Relaxed structures: Pb3CdSSe3

Films of Pb3CdSSe3 with (010) faces were cut to different thicknesses. Each has the bulk's composition, and bare surfaces. Indices refer to the conventional cell of the ordered crystal (Cm). The in-plane lattice was held at the bulk's, and all atoms relaxed.

The (010) surface of Pb3CdSSe3 (Cm), 4.2 Å film, relaxed in HSE06:
16
Lattice="7.3767 -0.0153 0 -2.5549 13.8043 0 0 0 15.106" pbc="T T F"
Se 1.317 8.384 6.214
Pb 3.648 10.363 6.229
Pb 6.124 6.68 6.547
S -1.39 12.363 6.484
Pb 3.542 0.15 6.616
Se 6.381 1.921 7.011
Se 3.444 4.955 6.994
Cd -0.084 10.344 7.336
Cd 1.193 3.442 7.769
Se 5.104 8.823 8.095
Se 2.167 11.857 8.112
Pb 2.265 7.052 8.489
S -0.112 5.461 8.621
Pb 4.847 13.582 8.558
Se 2.595 1.482 8.891
Pb 4.925 3.461 8.876

The (010) surface of Pb3CdSSe3 (Cm), 4.2 Å film, relaxed in PBEsol:
16
Lattice="7.2796 0.0023 0 -2.4888 13.6467 0 0 0 15.106" pbc="T T F"
Se 1.306 8.285 6.164
Pb 3.639 10.288 6.237
Pb 6.057 6.598 6.545
S -1.363 12.215 6.452
Pb 3.539 0.195 6.66
Se 3.399 4.898 6.95
Se 6.287 1.897 6.998
Cd -0.053 10.232 7.294
Cd 1.192 3.408 7.812
Se 5.042 8.72 8.108
Se 2.155 11.722 8.156
Pb 2.294 7.019 8.445
Pb 4.813 13.421 8.561
S -0.119 5.391 8.654
Se 2.55 1.462 8.941
Pb 4.883 3.465 8.869

The (010) surface of Pb3CdSSe3 (Cm), 4.2 Å film, relaxed in r2SCAN:
16
Lattice="7.3884 -0.0155 0 -2.5594 13.7998 0 0 0 15.106" pbc="T T F"
Se 1.318 8.376 6.209
Pb 3.661 10.369 6.216
Pb 6.133 6.674 6.523
S -1.401 12.359 6.495
Pb 3.551 0.157 6.614
Se 6.391 1.916 7.023
Se 3.445 4.949 6.997
Cd -0.08 10.339 7.337
Cd 1.2 3.439 7.769
Se 5.112 8.816 8.083
Se 2.165 11.849 8.109
Pb 2.271 7.057 8.491
S -0.121 5.459 8.61
Pb 4.854 13.574 8.582
Se 2.598 1.476 8.896
Pb 4.941 3.47 8.889

The (010) surface of Pb3CdSSe3 (Cm), 6.3 Å film, relaxed in HSE06:
24
Lattice="7.3767 -0.0153 0 -2.5549 13.8043 0 0 0 17.2077" pbc="T T F"
Se 6.892 2.219 6.371
Se 3.482 5.171 6.441
Pb 0.795 13.395 6.451
Pb 5.921 6.778 6.566
Se 0.916 8.821 6.61
Pb 3.262 10.182 6.563
S -1.283 12.002 6.747
Cd 1.617 3.493 6.777
Pb 0.134 0.12 8.604
Se 2.834 1.415 8.603
Pb 5.313 3.313 8.604
S -0.295 5.512 8.603
Pb 2.227 6.887 8.604
Se 4.757 8.632 8.604
Cd -0.283 10.388 8.603
Se 2.412 12.02 8.604
Cd 1.618 3.494 10.43
S -1.283 12.002 10.459
Pb 5.921 6.777 10.642
Se 0.916 8.82 10.598
Pb 3.261 10.181 10.644
Se 6.893 2.218 10.837
Se 3.482 5.172 10.766
Pb 0.794 13.396 10.756

The (010) surface of Pb3CdSSe3 (Cm), 6.3 Å film, relaxed in PBEsol:
24
Lattice="7.2796 0.0023 0 -2.4888 13.6467 0 0 0 17.2077" pbc="T T F"
Se 6.789 2.179 6.377
Pb 0.737 13.247 6.432
Se 3.503 5.081 6.508
Pb 5.981 6.739 6.574
Se 0.949 8.711 6.625
Pb 3.33 10.148 6.59
S -1.332 11.806 6.768
Cd 1.546 3.51 6.876
Pb 0.045 0.163 8.603
Se 2.751 1.398 8.603
Pb 5.154 3.318 8.604
S -0.185 5.361 8.603
Pb 2.28 6.827 8.604
Se 4.759 8.545 8.604
Cd -0.226 10.267 8.603
Se 2.329 11.93 8.604
Cd 1.545 3.508 10.332
S -1.332 11.807 10.44
Pb 5.982 6.739 10.634
Se 0.949 8.713 10.579
Pb 3.335 10.151 10.618
Se 3.501 5.082 10.7
Se 6.789 2.177 10.831
Pb 0.737 13.248 10.774

The (010) surface of Pb3CdSSe3 (Cm), 6.3 Å film, relaxed in r2SCAN:
24
Lattice="7.3884 -0.0155 0 -2.5594 13.7998 0 0 0 17.2077" pbc="T T F"
Se 6.89 2.213 6.366
Se 3.482 5.159 6.449
Pb 0.807 13.408 6.446
Pb 5.941 6.765 6.56
Se 0.921 8.816 6.61
Pb 3.279 10.18 6.552
S -1.275 12 6.746
Cd 1.593 3.503 6.822
Pb 0.118 0.116 8.603
Se 2.825 1.431 8.603
Pb 5.299 3.311 8.604
S -0.274 5.489 8.603
Pb 2.238 6.89 8.603
Se 4.778 8.627 8.604
Cd -0.276 10.386 8.604
Se 2.412 12.013 8.604
Cd 1.593 3.503 10.386
S -1.274 11.999 10.461
Pb 5.941 6.764 10.646
Se 0.921 8.816 10.598
Pb 3.278 10.18 10.655
Se 6.891 2.212 10.841
Se 3.481 5.16 10.758
Pb 0.806 13.409 10.761

The (010) surface of Pb3CdSSe3 (Cm), 8.4 Å film, relaxed in HSE06:
32
Lattice="7.3767 -0.0153 0 -2.5549 13.8043 0 0 0 19.3094" pbc="T T F"
Se 1.265 8.468 6.034
Pb -1.195 6.836 6.246
Pb 3.692 10.449 6.264
Pb 3.511 0.058 6.438
Se 3.388 4.825 6.356
S -1.377 12.259 6.449
Se 6.419 1.902 6.496
Cd 1.183 3.45 7.122
Cd -0.039 10.318 7.371
Pb 2.353 6.854 8.138
Se 5.09 8.763 8.069
S -0.132 5.415 8.22
Se 2.144 11.905 8.154
Pb 4.935 3.484 8.35
Pb 0.009 0.001 8.416
Se 2.534 1.574 8.566
Se 1.256 8.477 10.743
Pb -1.269 6.903 10.893
Pb 3.658 10.386 10.959
S -1.409 12.317 11.089
Se 6.367 1.861 11.24
Se 3.422 5.003 11.155
Pb 1.075 13.756 11.171
Cd 1.238 3.416 11.938
Cd -0.094 10.352 12.187
Se 5.142 8.804 12.813
S -0.1 5.356 12.86
Pb 2.234 6.961 12.871
Pb 4.969 3.547 13.044
Se 2.11 11.727 12.953
Pb -2.473 13.738 13.063
Se 2.542 1.566 13.275

The (010) surface of Pb3CdSSe3 (Cm), 8.4 Å film, relaxed in PBEsol:
32
Lattice="7.2796 0.0023 0 -2.4888 13.6467 0 0 0 19.3094" pbc="T T F"
Se 1.265 8.394 6.152
Se 3.372 4.766 6.366
Pb -1.184 6.737 6.378
Pb 3.648 10.354 6.413
Se 6.342 1.883 6.502
Pb 3.465 0.114 6.598
S -1.302 12.085 6.579
Cd 1.175 3.418 7.169
Cd 0.001 10.179 7.573
Pb 2.389 6.755 8.219
Se 5.011 8.658 8.227
S -0.106 5.325 8.35
Se 2.146 11.818 8.336
Pb 4.894 3.448 8.403
Pb 7.26 0.011 8.497
Se 2.467 1.637 8.728
Se 1.223 8.461 10.581
Pb 6.016 6.834 10.812
Pb 3.649 10.271 10.906
Se 3.39 4.995 10.973
S -1.351 12.148 10.96
Se 6.256 1.835 11.082
Pb 1.144 13.578 11.09
Cd 1.245 3.356 11.735
Cd -0.07 10.241 12.14
S -0.058 5.261 12.73
Pb 2.22 6.937 12.711
Se 5.097 8.706 12.807
Pb 4.892 3.531 12.896
Se 2.128 11.59 12.943
Pb -2.428 13.561 12.932
Se 2.51 1.571 13.156

The (010) surface of Pb3CdSSe3 (Cm), 8.4 Å film, relaxed in r2SCAN:
32
Lattice="7.3884 -0.0155 0 -2.5594 13.7998 0 0 0 19.3094" pbc="T T F"
Se 1.261 8.483 6.109
Se 3.38 4.788 6.331
Pb -1.175 6.84 6.272
Pb 3.705 10.472 6.308
Pb 3.481 0.079 6.516
Se 6.442 1.895 6.49
S -1.362 12.225 6.575
Cd 1.183 3.442 7.124
Cd -0.019 10.29 7.538
Se 5.077 8.748 8.105
Pb 2.387 6.82 8.163
Se 2.154 11.925 8.215
Pb 4.948 3.483 8.343
S -0.128 5.403 8.258
Pb 7.373 0.008 8.485
Se 2.51 1.612 8.662
Se 1.23 8.512 10.647
Pb 6.094 6.908 10.824
Pb 3.668 10.383 10.966
Se 3.434 5.025 11.094
S -1.407 12.303 11.05
Pb 1.108 13.72 11.146
Se 6.356 1.848 11.204
Cd 1.261 3.39 11.771
Cd -0.097 10.341 12.185
S -0.083 5.325 12.734
Pb 2.201 6.979 12.793
Se 5.163 8.795 12.819
Pb 4.985 3.572 13.001
Se 2.101 11.688 12.978
Pb -2.455 13.74 13.037
Se 2.541 1.584 13.2
